Relaxed structures: CaCdZn4Ge2

One point defect at a time was put into CaCdZn4Ge2: Ge vacancy; Zn-on-Ge antisite. The perfect cell has 32 atoms. Its lattice was held, and the atoms relaxed.

CaCdZn4Ge2 (R-3m), relaxed in PBE:
{"group": "R-3m", "cell": {"a": 4.189, "c": 32.022}, "sites": [["Ca", "3b", 0, 0, 0.5], ["Cd", "3a", 0, 0, 0], ["Ge", "6c", 0, 0, 0.2256], ["Zn", "6c", 0, 0, 0.0885], ["Zn", "6c", 0, 0, 0.3845]]}

A neutral Ge vacancy in CaCdZn4Ge2 (R-3m), 32-atom cell, relaxed in PBE:
{"group": "R3m", "cell": {"a": 8.378, "c": 32.022}, "sites": [["Ca", "3a", 0, 0, 0.4972], ["Ca", "9b", 0.1723, 0.3447, 0.8326], ["Cd", "3a", 0, 0, 0.9986], ["Cd", "9b", 0.1677, 0.3353, 0.3364], ["Ge", "3a", 0, 0, 0.2273], ["Ge", "9b", 0.0003, 0.5001, 0.2238], ["Ge", "9b", 0.1735, 0.3469, 0.0994], ["Zn", "3a", 0, 0, 0.0905], ["Zn", "3a", 0, 0, 0.3912], ["Zn", "3a", 0, 0, 0.6146], ["Zn", "3a", 0, 0, 0.9099], ["Zn", "9b", 0.1667, 0.3335, 0.9493], ["Zn", "9b", 0.1676, 0.3352, 0.2467], ["Zn", "9b", 0.1741, 0.3481, 0.7177], ["Zn", "9b", 0.2102, 0.4204, 0.4263]]}

A neutral Zn-on-Ge antisite in CaCdZn4Ge2 (R-3m), 32-atom cell, relaxed in PBE:
{"group": "R3m", "cell": {"a": 8.378, "c": 32.022}, "sites": [["Ca", "3a", 0, 0, 0.5001], ["Ca", "9b", 0.0001, 0.5001, 0.5008], ["Cd", "3a", 0, 0, 0.0019], ["Cd", "9b", 0.1844, 0.3689, 0.3336], ["Ge", "3a", 0, 0, 0.2264], ["Ge", "9b", 0.0014, 0.5007, 0.7764], ["Ge", "9b", 0.1673, 0.3346, 0.5588], ["Zn", "3a", 0, 0, 0.0907], ["Zn", "3a", 0, 0, 0.3724], ["Zn", "3a", 0, 0, 0.6089], ["Zn", "3a", 0, 0, 0.755], ["Zn", "3a", 0, 0, 0.9138], ["Zn", "9b", 0.0033, 0.5017, 0.9125], ["Zn", "9b", 0.0149, 0.5075, 0.0872], ["Zn", "9b", 0.1678, 0.3356, 0.9525], ["Zn", "9b", 0.1714, 0.3427, 0.7218]]}
